Computed properties of Ta6AlSiC4 (P-6m2)

The starting structure is that of Ta3AlC2 (P6_3/mmc), with half of the Al replaced by Si in one ordered arrangement.

How was it computed?
We optimised the atoms and lattice with plane-wave PBE in VASP, keeping the symmetry. For comparison we relaxed it with the machine-learned potential MACE-MPA-0.

Computing times, on virtual CPUs of a shared server
Method | k-points | One run
PBE (VASP) | 13×13×2 | 4.7 min on 1 CPU
MACE-MPA-0 | n/a | under 1 s on 1 CPU
One run is the wall time to compute the 12-atom cell from scratch, at fixed geometry with those k-points, plus any analysis of its bands, orbitals and charges, which differs between methods.

The density of states is a broadened average over interpolated bands, and can be 20% or more from the value at the Fermi level itself. The formation energy's elemental references include diamond-cubic C.

Where are the atoms?
The crystal is hexagonal (P-6m2). Its primitive cell in POSCAR format:
Ta6AlSiC4
1.0
3.1241 0 0
-1.5621 2.7056 0
0 0 18.7065
C Al Si Ta
4 1 1 6
Direct
0.6667 0.3333 0.1739
0.6667 0.3333 0.8261
0.3333 0.6667 0.3144
0.3333 0.6667 0.6856
0 0 0.5
0 0 0
0.3333 0.6667 0.8934
0.6667 0.3333 0.3807
0.3333 0.6667 0.1066
0.6667 0.3333 0.6193
0 0 0.2448
0 0 0.7552

What is known of its stability?
At 0 K, MACE-MPA-0 finds no imaginary vibration in a supercell of 48 atoms.

What does the calculation predict?
Property | Method and value
Formation energy (eV/atom) | PBE gives −0.587, MACE-MPA-0 gives −0.588
Volume per atom (Å³) | PBE gives 13.18, MACE-MPA-0 gives 12.93
Bulk modulus (GPa) | MACE-MPA-0 gives 264
Density of states within 0.4 eV of E_F (states/eV per atom) | PBE gives 0.33

It has no band gap in PBE, and the states at the Fermi level are mainly Ta d.